Computed properties of Ga2SiO5 (Pnma)

The starting structure is that of Al2SiO5 (Pnma), with Al replaced by Ga.

Method
PBE: plane-wave DFT (Quantum ESPRESSO), gave the structure
HSE06@PBE: hybrid DFT (GPAW), at the PBE geometry
SevenNet-0: machine-learned potential, relaxed for itself
rSCAN: meta-GGA DFT (VASP), at the PBE geometry

Computing times, on virtual CPUs of a shared server
Method | k-points | One run
PBE (Quantum ESPRESSO) | 3×3×3 | 4.1 min on 8 CPUs
rSCAN (VASP) | 3×3×3 | not given
HSE06@PBE (GPAW) | 2×2×2 | not given
SevenNet-0 | n/a | 1 s on 1 CPU
One run is the wall time to compute the 32-atom cell from scratch, at fixed geometry with those k-points, plus any analysis of its bands, orbitals and charges, which differs between methods.

Structure
{"space_group": "Pnma (No. 62)", "abc_angstrom": [8.023, 5.99, 7.805], "angles": [90, 90, 90], "sites": [["O", "8d", 0.2291, 0.5222, 0.1262], ["O", "4c", 0.0073, 0.75, 0.4564], ["O", "4c", 0.0981, 0.25, 0.8623], ["O", "4c", 0.442, 0.25, 0.3537], ["Si", "4c", 0.157, 0.25, 0.6586], ["Ga", "4a", 0, 0, 0], ["Ga", "4c", 0.3505, 0.25, 0.1356]]}

Si has 4 O at 1.59 to 1.66 Å.

Stability
At 0 K, SevenNet-0 finds no imaginary vibration in a supercell of 64 atoms.

Properties
Band gap (eV): PBE gives 3.19, HSE06@PBE gives 4.96, rSCAN gives 3.80
Formation energy (eV/atom): PBE gives −2.162, SevenNet-0 gives −2.222
Volume per atom (Å³): PBE gives 11.72, SevenNet-0 gives 11.73
Bulk modulus (GPa): SevenNet-0 gives 129
Harmonic-mean electron mass (m_e): PBE gives 0.342, rSCAN gives 0.348

In PBE the gap is indirect; the valence edge is mainly O p; the conduction edge is mainly Ga s and O s.